Relaxed structures: YBiGa2O6

In YBiGa2O6, every Y atom was replaced by Sc or La. Each began in the structure of YBiGa2O6, and the atoms and the lattice relaxed within its symmetry.

ScBiGa2O6 (R3), held on the lattice of YBiGa2O6, relaxed in PBE (VASP):
{"group": "R3", "cell": {"a": 5.523, "c": 13.808}, "sites": [["Bi", "3a", 0, 0, 0.2845], ["Ga", "3a", 0, 0, 0.0135], ["Ga", "3a", 0, 0, 0.5111], ["O", "9b", 0.0474, 0.7004, 0.0763], ["O", "9b", 0.0948, 0.3564, 0.5728], ["Sc", "3a", 0, 0, 0.7978]]}
